Crystal record: Al3InS2Se4 (P1)

This crystal was modelled from Ga2SSe2 (Cc) by replacing Ga by Al, then replacing 25% of the Al by In in an ordered pattern.

We optimised the atoms and lattice with plane-wave r2SCAN in our DFT code. We then ran the hybrid HSE06 (our DFT code) on the result. For comparison we relaxed it with PBEsol (our DFT code).

Computing times, on virtual CPUs of a shared AMD EPYC server
Method | k-points | One run
r2SCAN (our DFT code) | 5×5×4 | 3.1 min on 1 CPU
PBEsol (our DFT code) | 5×5×4 | 1.9 min on 1 CPU
HSE06 (our DFT code) | 3×3×2 | 76 s on 1 CPU
DSH (our DFT code) | 3×3×2 | 90 s on 1 CPU
One run is the wall time to compute the 10-atom cell from scratch, at fixed geometry with those k-points, plus any analysis of its bands, orbitals and charges, which differs between methods. One run of DSH (our DFT code) leaves out the run for its permittivity.

The formation energy's elemental references include the S8 molecule.

The crystal is triclinic (P1). Its primitive cell in JSON:
{"lattice_angstrom": [[4.5917, 3.744, -3.4001], [4.5958, 3.682, 3.3376], [0.9998, -7.4225, 0.0687]], "species": ["S", "S", "In", "Al", "Al", "Al", "Se", "Se", "Se", "Se"], "fractional": [[0.0876, 0.271, 0.5942], [0.3107, 0.1155, 0.1222], [0.9439, 0.0694, 0.0164], [0.0593, 0.9265, 0.4998], [0.7475, 0.5555, 0.4908], [0.5596, 0.7643, 0.0013], [0.583, 0.4614, 0.1112], [0.4441, 0.6174, 0.6201], [0.9644, 0.7394, 0.1238], [0.7645, 0.9442, 0.605]]}

Property | r2SCAN | HSE06 | PBEsol
Band gap (eV) | 2.39 | 2.92 | 1.78
Formation energy (eV/atom) | −0.992 | n/a | −0.791
Volume per atom (Å³) | 25.47 | n/a | 24.63
Mean static permittivity | 9.6 | n/a | 11.6
Bulk modulus (GPa) | n/a | n/a | 30

In r2SCAN the gap is direct; the valence edge is mainly S p and Se p. RPA@r2SCAN in the program VASP has no result, as it didn't converge within the allowed steps.

At 0 K, r2SCAN finds no imaginary vibration at the zone centre.